Computed properties of BaCoAgIn2 (I4mm)

This crystal was built from BaIrAgIn2 (I4mm; itself made from BaPt2In2 by substitution) by replacing Ir by Co.

How was it computed?
Structure relaxed by PBEsol in the program VASP. Also run on that structure: LAK (VASP) and PBE (GPAW). Relaxed separately: the machine-learned potential SevenNet-0.

Computing times, on virtual CPUs of a shared server
Method | k-points | One run
PBEsol (VASP) | 8×8×8 | not given
PBE (GPAW) | 8×8×8 | 3.1 min on 6 CPUs
LAK (VASP) | 8×8×8 | not given
SevenNet-0 | n/a | under 1 s on 1 CPU
One run is the wall time to compute the 5-atom cell from scratch, at fixed geometry with those k-points, plus any analysis of its bands, orbitals and charges, which differs between methods.

The density of states is a broadened average over interpolated bands, and can be 20% or more from the value at the Fermi level itself. The spins were started parallel, and another order may lie lower.

Where are the atoms?
data_BaCoAgIn2
_symmetry_space_group_name_H-M 'I4mm'
_symmetry_Int_Tables_number 107
_cell_length_a 4.541
_cell_length_b 4.541
_cell_length_c 11.437
_cell_angle_alpha 90
_cell_angle_beta 90
_cell_angle_gamma 90
loop_
_atom_site_label
_atom_site_fract_x
_atom_site_fract_y
_atom_site_fract_z
Ag1 0 0 0.6
In1 0 0.5 0.263
Ba1 0 0 0.002
Co1 0 0 0.372

What does the calculation predict?
Property | Method and value
Formation energy (eV/atom) | PBEsol gives −0.074, SevenNet-0 gives −0.105
Spin moment per atom (μB) | PBEsol gives 0.07, LAK gives 0.40, PBE gives 0.14
Volume per atom (Å³) | PBEsol gives 23.58, SevenNet-0 gives 25.53
Bulk modulus (GPa) | SevenNet-0 gives 46
Density of states at E_F (states/eV per atom) | PBEsol gives 0.91, LAK gives 0.57, PBE gives 0.95

It has no band gap in PBEsol, and the states at the Fermi level are mainly Co d. With 11×11×11 k-points in place of 8×8×8, PBEsol gives a spin moment per atom of 0.10 μB.

What is known of its stability?
At 0 K, SevenNet-0 finds no imaginary vibration in a supercell of 40 atoms.